Relaxed structures: Ni4GeSi

In Ni4GeSi, every Ni atom was replaced by Pd, Ir or Pt. Each began in the structure of Ni4GeSi, and the atoms and the lattice relaxed within its symmetry.

Ni4GeSi (P4mm), relaxed in LDA (VASP):
{"group": "P4mm", "cell": {"a": 3.403, "c": 5.859}, "sites": [["Ge", "1a", 0, 0, 0.3844], ["Ni", "1a", 0, 0, 0.9975], ["Ni", "1b", 0.5, 0.5, 0.2891], ["Ni", "2c", 0, 0.5, 0.6591], ["Si", "1b", 0.5, 0.5, 0.913]]}

Ni4GeSi (P4mm), relaxed in vdW-DF3-opt2 (Quantum ESPRESSO):
{"group": "P4mm", "cell": {"a": 3.451, "c": 5.927}, "sites": [["Ge", "1a", 0, 0, 0.385], ["Ni", "1a", 0, 0, 0.9987], ["Ni", "1b", 0.5, 0.5, 0.2883], ["Ni", "2c", 0, 0.5, 0.6588], ["Si", "1b", 0.5, 0.5, 0.9127]]}

Ni4GeSi (P4mm), relaxed in r2SCAN+rVV10 (our DFT code):
{"group": "P4mm", "cell": {"a": 3.433, "c": 5.888}, "sites": [["Ge", "1a", 0, 0, 0.3857], ["Ni", "1a", 0, 0, 0.9989], ["Ni", "1b", 0.5, 0.5, 0.2877], ["Ni", "2c", 0, 0.5, 0.659], ["Si", "1b", 0.5, 0.5, 0.9119]]}

Pd4GeSi (P4mm), relaxed in PBEsol (our DFT code):
{"group": "P4mm", "cell": {"a": 3.744, "c": 6.31}, "sites": [["Ge", "1a", 0, 0, 0.3913], ["Pd", "1a", 0, 0, 0.0135], ["Pd", "1b", 0.5, 0.5, 0.2733], ["Pd", "2c", 0, 0.5, 0.6589], ["Si", "1b", 0.5, 0.5, 0.9062]]}

Pd4GeSi (P4mm), relaxed in LDA (VASP):
{"group": "P4mm", "cell": {"a": 3.72, "c": 6.277}, "sites": [["Ge", "1a", 0, 0, 0.3906], ["Pd", "1a", 0, 0, 0.013], ["Pd", "1b", 0.5, 0.5, 0.274], ["Pd", "2c", 0, 0.5, 0.6588], ["Si", "1b", 0.5, 0.5, 0.9069]]}

Pd4GeSi (P4mm), relaxed in vdW-DF3-opt2 (Quantum ESPRESSO):
{"group": "P4mm", "cell": {"a": 3.776, "c": 6.352}, "sites": [["Ge", "1a", 0, 0, 0.3915], ["Pd", "1a", 0, 0, 0.0138], ["Pd", "1b", 0.5, 0.5, 0.2731], ["Pd", "2c", 0, 0.5, 0.6589], ["Si", "1b", 0.5, 0.5, 0.9061]]}

Pd4GeSi (P4mm), relaxed in r2SCAN+rVV10 (our DFT code):
{"group": "P4mm", "cell": {"a": 3.76, "c": 6.31}, "sites": [["Ge", "1a", 0, 0, 0.3925], ["Pd", "1a", 0, 0, 0.0146], ["Pd", "1b", 0.5, 0.5, 0.2719], ["Pd", "2c", 0, 0.5, 0.659], ["Si", "1b", 0.5, 0.5, 0.9051]]}

Pd4GeSi (P4mm), relaxed in HSE06 (our DFT code):
{"group": "P4mm", "cell": {"a": 3.764, "c": 6.32}, "sites": [["Ge", "1a", 0, 0, 0.3939], ["Pd", "1a", 0, 0, 0.0168], ["Pd", "1b", 0.5, 0.5, 0.2694], ["Pd", "2c", 0, 0.5, 0.6593], ["Si", "1b", 0.5, 0.5, 0.9035]]}

Ir4GeSi (P4mm), unstable to distortion according to a learned potential, relaxed in PBEsol (our DFT code):
{"group": "P4mm", "cell": {"a": 3.807, "c": 6.027}, "sites": [["Ge", "1a", 0, 0, 0.3879], ["Ir", "1a", 0, 0, 0.997], ["Ir", "1b", 0.5, 0.5, 0.2884], ["Ir", "2c", 0, 0.5, 0.66], ["Si", "1b", 0.5, 0.5, 0.9088]]}

Ir4GeSi (P4mm), unstable to distortion according to a learned potential, relaxed in LDA (VASP):
{"group": "P4mm", "cell": {"a": 3.8, "c": 6.015}, "sites": [["Ge", "1a", 0, 0, 0.3873], ["Ir", "1a", 0, 0, 0.9966], ["Ir", "1b", 0.5, 0.5, 0.2891], ["Ir", "2c", 0, 0.5, 0.66], ["Si", "1b", 0.5, 0.5, 0.9092]]}

Ir4GeSi (P4mm), unstable to distortion according to a learned potential, relaxed in vdW-DF3-opt2 (Quantum ESPRESSO):
{"group": "P4mm", "cell": {"a": 3.832, "c": 6.055}, "sites": [["Ge", "1a", 0, 0, 0.3893], ["Ir", "1a", 0, 0, 0.9989], ["Ir", "1b", 0.5, 0.5, 0.2861], ["Ir", "2c", 0, 0.5, 0.6602], ["Si", "1b", 0.5, 0.5, 0.9075]]}

Ir4GeSi (P4mm), unstable to distortion according to a learned potential, relaxed in r2SCAN+rVV10 (our DFT code):
{"group": "P4mm", "cell": {"a": 3.815, "c": 6.014}, "sites": [["Ge", "1a", 0, 0, 0.3903], ["Ir", "1a", 0, 0, 0.9994], ["Ir", "1b", 0.5, 0.5, 0.2849], ["Ir", "2c", 0, 0.5, 0.6605], ["Si", "1b", 0.5, 0.5, 0.9065]]}

Ir4GeSi (P4mm), unstable to distortion according to a learned potential, relaxed in HSE06 (our DFT code):
{"group": "P4mm", "cell": {"a": 3.809, "c": 6.021}, "sites": [["Ge", "1a", 0, 0, 0.3939], ["Ir", "1a", 0, 0, 0.0025], ["Ir", "1b", 0.5, 0.5, 0.2796], ["Ir", "2c", 0, 0.5, 0.6614], ["Si", "1b", 0.5, 0.5, 0.9032]]}

Pt4GeSi (P4mm), unstable to distortion according to a learned potential, relaxed in PBEsol (our DFT code):
{"group": "P4mm", "cell": {"a": 3.802, "c": 6.324}, "sites": [["Ge", "1a", 0, 0, 0.3891], ["Pt", "1a", 0, 0, 0.0159], ["Pt", "1b", 0.5, 0.5, 0.2676], ["Pt", "2c", 0, 0.5, 0.6609], ["Si", "1b", 0.5, 0.5, 0.9077]]}

Pt4GeSi (P4mm), unstable to distortion according to a learned potential, relaxed in LDA (VASP):
{"group": "P4mm", "cell": {"a": 3.788, "c": 6.303}, "sites": [["Ge", "1a", 0, 0, 0.3884], ["Pt", "1a", 0, 0, 0.0152], ["Pt", "1b", 0.5, 0.5, 0.2685], ["Pt", "2c", 0, 0.5, 0.6609], ["Si", "1b", 0.5, 0.5, 0.9083]]}

Pt4GeSi (P4mm), unstable to distortion according to a learned potential, relaxed in vdW-DF3-opt2 (Quantum ESPRESSO):
{"group": "P4mm", "cell": {"a": 3.828, "c": 6.351}, "sites": [["Ge", "1a", 0, 0, 0.3894], ["Pt", "1a", 0, 0, 0.0162], ["Pt", "1b", 0.5, 0.5, 0.2671], ["Pt", "2c", 0, 0.5, 0.6611], ["Si", "1b", 0.5, 0.5, 0.9073]]}

Pt4GeSi (P4mm), unstable to distortion according to a learned potential, relaxed in r2SCAN+rVV10 (our DFT code):
{"group": "P4mm", "cell": {"a": 3.812, "c": 6.318}, "sites": [["Ge", "1a", 0, 0, 0.391], ["Pt", "1a", 0, 0, 0.0185], ["Pt", "1b", 0.5, 0.5, 0.2647], ["Pt", "2c", 0, 0.5, 0.6611], ["Si", "1b", 0.5, 0.5, 0.9058]]}

Pt4GeSi (P4mm), unstable to distortion according to a learned potential, relaxed in HSE06 (our DFT code):
{"group": "P4mm", "cell": {"a": 3.813, "c": 6.33}, "sites": [["Ge", "1a", 0, 0, 0.3935], ["Pt", "1a", 0, 0, 0.0216], ["Pt", "1b", 0.5, 0.5, 0.2613], ["Pt", "2c", 0, 0.5, 0.6611], ["Si", "1b", 0.5, 0.5, 0.9034]]}

Pd4GeSi (P4mm), held on the lattice of Ni4GeSi, relaxed in r2SCAN (our DFT code):
{"group": "P4mm", "cell": {"a": 3.445, "c": 5.902}, "sites": [["Ge", "1a", 0, 0, 0.3849], ["Pd", "1a", 0, 0, 0.0113], ["Pd", "1b", 0.5, 0.5, 0.2791], ["Pd", "2c", 0, 0.5, 0.6566], ["Si", "1b", 0.5, 0.5, 0.9138]]}

Pd4GeSi (P4mm), held on the lattice of Ni4GeSi, relaxed in PBEsol (our DFT code):
{"group": "P4mm", "cell": {"a": 3.43, "c": 5.899}, "sites": [["Ge", "1a", 0, 0, 0.3843], ["Pd", "1a", 0, 0, 0.0108], ["Pd", "1b", 0.5, 0.5, 0.2796], ["Pd", "2c", 0, 0.5, 0.6565], ["Si", "1b", 0.5, 0.5, 0.9144]]}

Pd4GeSi (P4mm), held on the lattice of Ni4GeSi, relaxed in LDA (VASP):
{"group": "P4mm", "cell": {"a": 3.404, "c": 5.859}, "sites": [["Ge", "1a", 0, 0, 0.3834], ["Pd", "1a", 0, 0, 0.0102], ["Pd", "1b", 0.5, 0.5, 0.28], ["Pd", "2c", 0, 0.5, 0.6567], ["Si", "1b", 0.5, 0.5, 0.9151]]}

Pd4GeSi (P4mm), held on the lattice of Ni4GeSi, relaxed in vdW-DF3-opt2 (Quantum ESPRESSO):
{"group": "P4mm", "cell": {"a": 3.451, "c": 5.927}, "sites": [["Ge", "1a", 0, 0, 0.3845], ["Pd", "1a", 0, 0, 0.0111], ["Pd", "1b", 0.5, 0.5, 0.2795], ["Pd", "2c", 0, 0.5, 0.6563], ["Si", "1b", 0.5, 0.5, 0.9143]]}

Pd4GeSi (P4mm), held on the lattice of Ni4GeSi, relaxed in r2SCAN+rVV10 (our DFT code):
{"group": "P4mm", "cell": {"a": 3.433, "c": 5.888}, "sites": [["Ge", "1a", 0, 0, 0.3846], ["Pd", "1a", 0, 0, 0.0112], ["Pd", "1b", 0.5, 0.5, 0.2793], ["Pd", "2c", 0, 0.5, 0.6564], ["Si", "1b", 0.5, 0.5, 0.9141]]}

Pd4GeSi (P4mm), held on the lattice of Ni4GeSi, relaxed in HSE06 (our DFT code):
{"group": "P4mm", "cell": {"a": 3.423, "c": 5.929}, "sites": [["Ge", "1a", 0, 0, 0.3856], ["Pd", "1a", 0, 0, 0.0131], ["Pd", "1b", 0.5, 0.5, 0.2768], ["Pd", "2c", 0, 0.5, 0.6568], ["Si", "1b", 0.5, 0.5, 0.9131]]}
